Relaxed structures: K2Li3I5

In K2Li3I5, one Li atom in 9 (4-fold site) was replaced by Na, Mg or Zn. All runs used one cell of 30 atoms, in which the atoms and the lattice relaxed.

K2Li3I5 (C2/m), relaxed in r2SCAN+rVV10:
{"group": "C2/m", "cell": {"a": 15.351, "b": 4.526, "c": 10.948, "beta": 117.79}, "sites": [["I", "2d", 0, 0.5, 0.5], ["I", "4i", 0.1074, 0.5, 0.9347], ["I", "4i", 0.1629, 0, 0.3024], ["K", "4i", 0.1763, 0, 0.7421], ["Li", "2a", 0, 0, 0], ["Li", "4i", 0.0661, 0.5, 0.3066]]}

Na substituting for Li (4-fold site) in K2Li3I5 (C2/m), 1 in 9, relaxed in HSE06:
30
Lattice="-7.8596 -6.9118 0.1535 -7.8596 6.9118 0.1535 5.2677 0 -10.0178" pbc="T T T"
I -4.581 0 -9.19
I -4.522 -4.738 -9.054
I -4.522 4.738 -9.054
K 1.109 0 -7.424
K -6.626 -2.31 -7.343
K -6.626 2.31 -7.343
I -1.609 -2.342 -7.028
I -1.609 2.342 -7.028
Li -3.058 0 -6.919
Li -3.112 -4.65 -6.688
Li -3.112 4.65 -6.688
I -9.355 0 -6.337
I -4.965 0 -4.963
I -5.249 -4.575 -4.829
I -5.249 4.575 -4.829
Na -7.56 0 -3.449
I -0.96 0 -2.966
Li -7.282 -4.646 -2.912
Li -7.282 4.646 -2.912
I -8.958 -2.512 -2.596
I -8.958 2.512 -2.596
K -3.812 -2.251 -2.343
K -11.622 0 -2.287
K -3.812 2.251 -2.343
I -5.947 0 -0.62
I -5.881 -4.673 -0.543
I -5.881 4.673 -0.543
Li -0.145 0 -0.224
Li -7.813 -2.304 0.132
Li -7.813 2.304 0.132

Na substituting for Li (4-fold site) in K2Li3I5 (C2/m), 1 in 9, relaxed in PBEsol:
30
Lattice="-7.7335 -6.7979 0.2084 -7.7335 6.7979 0.2084 5.2575 0 -9.8126" pbc="T T T"
I -4.426 0 -8.952
I -4.378 -4.627 -8.822
I -4.378 4.627 -8.822
K 1.187 0 -7.258
K -6.428 -2.263 -7.112
K -6.428 2.263 -7.112
I -1.455 -2.307 -6.79
I -1.455 2.307 -6.79
Li -2.893 0 -6.7
Li -2.981 -4.553 -6.459
Li -2.981 4.553 -6.459
I -9.114 0 -6.215
I -4.836 0 -4.807
I -5.126 -4.501 -4.673
I -5.126 4.501 -4.673
Na -7.425 0 -3.331
I -0.987 0 -2.901
Li -7.193 -4.568 -2.832
Li -7.193 4.568 -2.832
I -8.867 -2.464 -2.519
I -8.867 2.464 -2.519
K -3.769 -2.207 -2.242
K -3.769 2.207 -2.242
K -11.452 0 -2.139
I -5.79 -4.587 -0.471
I -5.862 0 -0.533
I -5.79 4.587 -0.471
Li -0.068 0 -0.155
Li -7.723 -2.295 0.203
Li -7.723 2.295 0.203

Na substituting for Li (4-fold site) in K2Li3I5 (C2/m), 1 in 9, relaxed in r2SCAN:
30
Lattice="-7.8233 -6.8961 0.1874 -7.8233 6.8961 0.1874 5.2869 0 -9.9968" pbc="T T T"
I -4.528 0 -9.127
I -4.484 -4.701 -9.007
I -4.484 4.701 -9.007
K 1.153 0 -7.397
K -6.556 -2.303 -7.269
K -6.556 2.303 -7.269
I -1.529 -2.334 -6.94
I -1.529 2.334 -6.94
Li -2.99 0 -6.846
Li -3.058 -4.625 -6.629
Li -3.058 4.625 -6.629
I -9.26 0 -6.333
I -4.926 0 -4.912
I -5.2 -4.57 -4.785
I -5.2 4.57 -4.785
Na -7.514 0 -3.415
I -0.974 0 -2.957
Li -7.256 -4.631 -2.889
Li -7.256 4.631 -2.889
I -8.939 -2.492 -2.594
I -8.939 2.492 -2.594
K -3.792 -2.244 -2.318
K -3.792 2.244 -2.318
K -11.568 0 -2.219
I -5.905 0 -0.587
I -5.835 -4.649 -0.51
I -5.835 4.649 -0.51
Li -0.111 0 -0.183
Li -7.791 -2.301 0.168
Li -7.791 2.301 0.168

Na substituting for Li (4-fold site) in K2Li3I5 (C2/m), 1 in 9, relaxed in r2SCAN+rVV10:
30
Lattice="-7.7364 -6.8208 0.2131 -7.7364 6.8208 0.2131 5.2638 0 -9.8792" pbc="T T T"
I -4.445 0 -8.997
I -4.406 -4.629 -8.882
I -4.406 4.629 -8.882
K 1.188 0 -7.312
K -6.445 -2.274 -7.136
K -6.445 2.274 -7.136
I -1.453 -2.308 -6.8
I -1.453 2.308 -6.8
Li -2.906 0 -6.728
Li -2.99 -4.563 -6.507
Li -2.99 4.563 -6.507
I -9.122 0 -6.263
I -4.848 0 -4.829
I -5.125 -4.524 -4.701
I -5.125 4.524 -4.701
Na -7.42 0 -3.357
I -0.984 0 -2.914
Li -7.184 -4.582 -2.845
Li -7.184 4.582 -2.845
I -8.858 -2.459 -2.563
I -8.858 2.459 -2.563
K -3.758 -2.217 -2.272
K -3.758 2.217 -2.272
K -11.443 0 -2.15
I -5.763 -4.592 -0.472
I -5.839 0 -0.545
I -5.763 4.592 -0.472
Li -0.07 0 -0.139
Li -7.721 -2.286 0.2
Li -7.721 2.286 0.2

Mg substituting for Li (4-fold site) in K2Li3I5 (C2/m), 1 in 9, spin-polarized, relaxed in HSE06:
30
Lattice="-7.9452 -6.9157 0.1439 -7.9452 6.9157 0.1439 5.31 0 -10.0154" pbc="T T T"
Li -2.756 -2.49 -9.828
Li -2.756 2.49 -9.828
I -4.646 0 -9.189
I -4.704 -4.604 -9.073
I -4.704 4.604 -9.073
K 1.141 0 -7.433
K -6.752 -2.224 -7.218
K -6.752 2.224 -7.218
I -1.602 -2.36 -7.084
I -1.602 2.36 -7.084
Li -3.002 0 -7.01
Li -3.231 -4.597 -6.756
I -9.678 0 -6.843
Li -3.231 4.597 -6.756
I -4.763 0 -4.963
I -5.304 -4.596 -4.82
I -5.304 4.596 -4.82
Mg -7.5 0 -3.37
Li -7.35 -4.653 -2.895
Li -7.35 4.653 -2.895
I -0.917 0 -2.801
I -9.046 -2.472 -2.623
I -9.046 2.472 -2.623
K -3.816 -2.264 -2.37
K -3.816 2.264 -2.37
K -11.783 0 -2.242
I -6.053 0 -0.789
I -5.945 -4.63 -0.539
I -5.945 4.63 -0.539
Li -15.783 0 0.277

Mg substituting for Li (4-fold site) in K2Li3I5 (C2/m), 1 in 9, spin-polarized, relaxed in PBEsol:
30
Lattice="-7.8298 -6.7504 0.2488 -7.8298 6.7504 0.2488 5.3683 0 -9.8414" pbc="T T T"
Li 5.351 0 -9.838
Li -2.499 -2.327 -9.562
Li -2.499 2.327 -9.562
I -4.414 0 -8.924
I -4.428 -4.514 -8.802
I -4.428 4.514 -8.802
K 1.279 0 -7.314
K -6.491 -2.186 -7.016
K -6.491 2.186 -7.016
I -1.375 -2.307 -6.8
I -1.375 2.307 -6.8
Li -2.783 0 -6.738
Li -3.019 -4.478 -6.437
I -9.317 0 -6.416
Li -3.019 4.478 -6.437
I -4.66 0 -4.811
I -5.179 -4.481 -4.639
I -5.179 4.481 -4.639
Mg -7.413 0 -3.3
Li -7.286 -4.515 -2.809
I -0.967 0 -2.781
Li -7.286 4.515 -2.809
I -8.991 -2.371 -2.493
I -8.991 2.371 -2.493
K -3.8 -2.198 -2.224
K -3.8 2.198 -2.224
K -11.659 0 -2.011
I -6 0 -0.589
I -5.883 -4.5 -0.441
I -5.883 4.5 -0.441

Mg substituting for Li (4-fold site) in K2Li3I5 (C2/m), 1 in 9, spin-polarized, relaxed in r2SCAN:
30
Lattice="-7.9369 -6.8629 0.1954 -7.9369 6.8629 0.1954 5.3697 0 -10.001" pbc="T T T"
Li -2.648 -2.413 -9.764
Li -2.648 2.413 -9.764
Li -10.48 0 -9.601
I -4.574 0 -9.118
I -4.641 -4.564 -9.012
I -4.641 4.564 -9.012
K 1.208 0 -7.421
K -6.688 -2.187 -7.132
K -6.688 2.187 -7.132
I -1.491 -2.344 -6.982
I -1.491 2.344 -6.982
Li -2.907 0 -6.932
Li -3.169 -4.546 -6.667
I -9.604 0 -6.703
Li -3.169 4.546 -6.667
I -4.684 0 -4.916
I -5.278 -4.553 -4.764
I -5.278 4.553 -4.764
Mg -7.478 0 -3.336
Li -7.354 -4.591 -2.865
Li -7.354 4.591 -2.865
I -0.931 0 -2.823
I -9.074 -2.402 -2.6
I -9.074 2.402 -2.6
K -3.805 -2.249 -2.335
K -3.805 2.249 -2.335
K -11.799 0 -2.151
I -6.038 0 -0.719
I -5.932 -4.572 -0.497
I -5.932 4.572 -0.497

Mg substituting for Li (4-fold site) in K2Li3I5 (C2/m), 1 in 9, spin-polarized, relaxed in r2SCAN+rVV10:
30
Lattice="-7.8605 -6.7638 0.2327 -7.8605 6.7638 0.2327 5.3677 0 -9.8887" pbc="T T T"
Li 5.349 0 -9.878
Li -2.546 -2.351 -9.618
Li -2.546 2.351 -9.618
I -4.48 0 -8.988
I -4.532 -4.495 -8.872
I -4.532 4.495 -8.872
K 1.255 0 -7.337
K -6.569 -2.147 -7.008
K -6.569 2.147 -7.008
I -1.394 -2.311 -6.834
Li -2.807 0 -6.819
I -1.394 2.311 -6.834
Li -3.084 -4.468 -6.513
I -9.449 0 -6.513
Li -3.084 4.468 -6.513
I -4.598 0 -4.845
I -5.21 -4.481 -4.674
I -5.21 4.481 -4.674
Mg -7.407 0 -3.298
Li -7.297 -4.509 -2.82
I -0.941 0 -2.807
Li -7.297 4.509 -2.82
I -9.019 -2.349 -2.551
I -9.019 2.349 -2.551
K -3.782 -2.21 -2.27
K -3.782 2.21 -2.27
K -11.704 0 -2.066
I -5.988 0 -0.64
I -5.876 -4.499 -0.45
I -5.876 4.499 -0.45

Zn substituting for Li (4-fold site) in K2Li3I5 (C2/m), 1 in 9, spin-polarized, relaxed in HSE06:
30
Lattice="-7.8712 -6.9166 0.1136 -7.8712 6.9166 0.1136 5.2248 0 -9.97" pbc="T T T"
Li -2.709 -2.438 -9.833
Li -2.709 2.438 -9.833
Li -10.496 0 -9.738
I -4.633 0 -9.204
I -4.645 -4.645 -9.101
I -4.645 4.645 -9.101
K 1.099 0 -7.376
K -6.726 -2.271 -7.286
K -6.726 2.271 -7.286
I -1.653 -2.342 -7.023
Li -3.087 0 -6.955
I -1.653 2.342 -7.023
Li -3.206 -4.619 -6.759
I -9.552 0 -6.771
Li -3.206 4.619 -6.759
I -4.997 0 -4.984
I -5.27 -4.601 -4.852
I -5.27 4.601 -4.852
Zn -7.403 0 -3.141
Li -7.291 -4.664 -2.922
I -0.951 0 -2.862
Li -7.291 4.664 -2.922
I -8.93 -2.466 -2.703
I -8.93 2.466 -2.703
K -3.807 -2.259 -2.422
K -3.807 2.259 -2.422
K -11.616 0 -2.346
I -5.933 0 -0.654
I -5.878 -4.639 -0.575
I -5.878 4.639 -0.575

Zn substituting for Li (4-fold site) in K2Li3I5 (C2/m), 1 in 9, spin-polarized, relaxed in PBEsol:
30
Lattice="-7.7262 -6.7874 0.1698 -7.7262 6.7874 0.1698 5.2032 0 -9.7612" pbc="T T T"
Li -2.553 -2.328 -9.574
Li -2.553 2.328 -9.574
Li -10.249 0 -9.41
I -4.472 -4.55 -8.865
I -4.471 0 -8.949
I -4.472 4.55 -8.865
K 1.178 0 -7.224
K -6.515 -2.232 -7.063
K -6.515 2.232 -7.063
I -1.496 -2.295 -6.772
I -1.496 2.295 -6.772
Li -2.931 0 -6.705
Li -3.046 -4.529 -6.52
I -9.247 0 -6.47
Li -3.046 4.529 -6.52
I -4.901 0 -4.805
I -5.135 -4.512 -4.694
I -5.135 4.512 -4.694
Zn -7.279 0 -3.082
Li -7.188 -4.565 -2.846
I -0.992 0 -2.831
Li -7.188 4.565 -2.846
I -8.798 -2.376 -2.631
I -8.798 2.376 -2.631
K -3.762 -2.22 -2.314
K -3.762 2.22 -2.314
K -11.431 0 -2.198
I -5.852 0 -0.558
I -5.778 -4.546 -0.502
I -5.778 4.546 -0.502

Zn substituting for Li (4-fold site) in K2Li3I5 (C2/m), 1 in 9, spin-polarized, relaxed in r2SCAN:
30
Lattice="-7.825 -6.8904 0.1505 -7.825 6.8904 0.1505 5.2411 0 -9.9528" pbc="T T T"
Li -2.64 -2.399 -9.783
Li -2.64 2.399 -9.783
Li -10.396 0 -9.646
I -4.593 -4.621 -9.051
I -4.573 0 -9.141
I -4.593 4.621 -9.051
K 1.141 0 -7.356
K -6.646 -2.258 -7.212
K -6.646 2.258 -7.212
I -1.567 -2.33 -6.941
Li -3.019 0 -6.874
I -1.567 2.33 -6.941
Li -3.138 -4.597 -6.696
I -9.429 0 -6.664
Li -3.138 4.597 -6.696
I -4.95 0 -4.929
I -5.216 -4.581 -4.808
I -5.216 4.581 -4.808
Zn -7.351 0 -3.109
Li -7.254 -4.636 -2.901
I -0.969 0 -2.887
Li -7.254 4.636 -2.901
I -8.894 -2.428 -2.692
I -8.894 2.428 -2.692
K -3.783 -2.254 -2.395
K -3.783 2.254 -2.395
K -11.549 0 -2.285
I -5.894 0 -0.623
I -5.825 -4.615 -0.542
I -5.825 4.615 -0.542

Zn substituting for Li (4-fold site) in K2Li3I5 (C2/m), 1 in 9, spin-polarized, relaxed in r2SCAN+rVV10:
30
Lattice="-7.7333 -6.806 0.1771 -7.7333 6.806 0.1771 5.2158 0 -9.83" pbc="T T T"
Li -2.558 -2.345 -9.635
Li -2.558 2.345 -9.635
Li -10.251 0 -9.471
I -4.491 0 -9.009
I -4.504 -4.563 -8.916
I -4.504 4.563 -8.916
K 1.171 0 -7.257
K -6.526 -2.227 -7.084
K -6.526 2.227 -7.084
I -1.488 -2.302 -6.796
Li -2.928 0 -6.762
I -1.488 2.302 -6.796
Li -3.058 -4.537 -6.563
Li -3.058 4.537 -6.563
I -9.26 0 -6.486
I -4.858 0 -4.844
I -5.138 -4.518 -4.719
I -5.138 4.518 -4.719
Zn -7.272 0 -3.087
Li -7.18 -4.571 -2.853
I -0.978 0 -2.876
Li -7.18 4.571 -2.853
I -8.813 -2.386 -2.655
I -8.813 2.386 -2.655
K -3.752 -2.222 -2.341
K -3.752 2.222 -2.341
K -11.431 0 -2.218
I -5.832 0 -0.57
I -5.754 -4.555 -0.5
I -5.754 4.555 -0.5
